Relaxed structures: TiAu2

Films of TiAu2 with (110) faces were cut to different thicknesses. Each has the bulk's composition, and bare surfaces. The in-plane lattice was held at the bulk's, and all atoms relaxed.

The (110) surface of TiAu2 (I4/mmm), 4.8 Å film, spin-polarized, relaxed in PBEsol (Quantum ESPRESSO):
6
Lattice="4.8253 0 0 -2.4127 4.2288 0 0 0 15.4133" pbc="T T F"
Au 0 1.397 6.441
Au 2.413 2.832 6.441
Ti 2.413 0 6.658
Ti 0 0 8.755
Au 2.413 1.397 8.972
Au 0 2.832 8.972

The (110) surface of TiAu2 (I4/mmm), 7.2 Å film, spin-polarized, relaxed in PBEsol (Quantum ESPRESSO):
9
Lattice="4.8253 0 0 -2.4127 4.2288 0 0 0 17.8266" pbc="T T F"
Au 0 1.386 6.503
Au 2.413 2.842 6.503
Ti 2.413 0 6.551
Ti 0 0 8.913
Au 2.413 1.377 8.913
Au 0 2.852 8.913
Ti 2.413 0 11.276
Au 0 1.386 11.324
Au 2.413 2.842 11.324

The (110) surface of TiAu2 (I4/mmm), 9.7 Å film, spin-polarized, relaxed in PBEsol (Quantum ESPRESSO):
12
Lattice="4.8253 0 0 -2.4127 4.2288 0 0 0 20.2399" pbc="T T F"
Ti 2.413 0 6.542
Au 0 1.393 6.5
Au 2.413 2.835 6.5
Ti 0 0 8.846
Au 2.413 1.38 8.938
Au 0 2.849 8.938
Au 0 1.38 11.302
Au 2.413 2.849 11.302
Ti 2.413 0 11.394
Ti 0 0 13.698
Au 2.413 1.393 13.74
Au 0 2.835 13.74

The (110) surface of TiAu2 (I4/mmm), 12.1 Å film, spin-polarized, relaxed in PBEsol (Quantum ESPRESSO):
15
Lattice="4.8253 0 0 -2.4127 4.2288 0 0 0 22.6532" pbc="T T F"
Ti 2.413 0 6.537
Au 0 1.392 6.5
Au 2.413 2.836 6.5
Ti 0 0 8.85
Au 2.413 1.385 8.939
Au 0 2.844 8.939
Ti 2.413 0 11.327
Au 0 1.386 11.327
Au 2.413 2.843 11.327
Au 2.413 1.385 13.715
Au 0 2.844 13.715
Ti 0 0 13.803
Ti 2.413 0 16.117
Au 0 1.392 16.153
Au 2.413 2.836 16.153
